Orthorhombic Cr5Ni from first principles

This crystal was modelled from Cr5Co (Cmmm) by replacing Co by Ni.

PBEsol: plane-wave DFT (our DFT code), gave the structure
PET-OMat-S: machine-learned potential, relaxed for itself

Computing times, on virtual CPUs of a shared AMD EPYC server
Method | k-points | One run
PBEsol (our DFT code) | 10×10×13 | 2.3 min on 1 CPU
r2SCAN (VASP) | 10×10×13 | not given
rMS-RPBEl (VASP) | 10×10×13 | not given
PET-OMat-S | n/a | 1.7 s on 1 CPU
PBEsol+DMFT (w2dynamics) | 14×10×10 | not given
One run is the wall time to compute the 6-atom cell from scratch, at fixed geometry with those k-points, plus any analysis of its bands, orbitals and charges, which differs between methods. DMFT's k-points and times are for primitive cells, which can have fewer atoms, and one run covers its bands and all the iterations of its loop.

Bulk Cr5Ni was computed with parallel spins. At its relaxed geometry under PBEsol, one antiparallel start ends within 15 meV per magnetic atom, so the true order is left open.

The crystal is orthorhombic (Cmmm). Its primitive cell in POSCAR format:
Cr5Ni
1.0
1.9754 -5.9166 0
1.9754 5.9166 0
0 0 2.8742
Cr Ni
5 1
Direct
0 0 0
0.6705 0.3295 0
0.3295 0.6705 0
0.8376 0.1624 0.5
0.1624 0.8376 0.5
0.5 0.5 0.5

At 0 K, PET-OMat-S finds no imaginary vibration in a supercell of 12 atoms. In PBEsol it is unstable against its elements.

Property | Method and value
Formation energy (eV/atom) | PET-OMat-S gives 0.115
Volume per atom (Å³) | PET-OMat-S gives 11.48
Bulk modulus (GPa) | PET-OMat-S gives 164

The hybrid HSEsol in our DFT code has no result, as its electronic state failed the program's own checks. The hybrid HSE06 in our DFT code has no result, as its electronic state failed the program's own checks. Dynamical mean-field theory (PBEsol+DMFT in w2dynamics; U = 4.5 eV and J = 0.7 eV on Cr d; U = 8.5 eV and J = 0.93 eV on Ni d) describes the paramagnet at 600 K. Such results depend on U and J. The paramagnet is a Fermi liquid. It has a mass enhancement of 1.4 and no large unscreened d moment.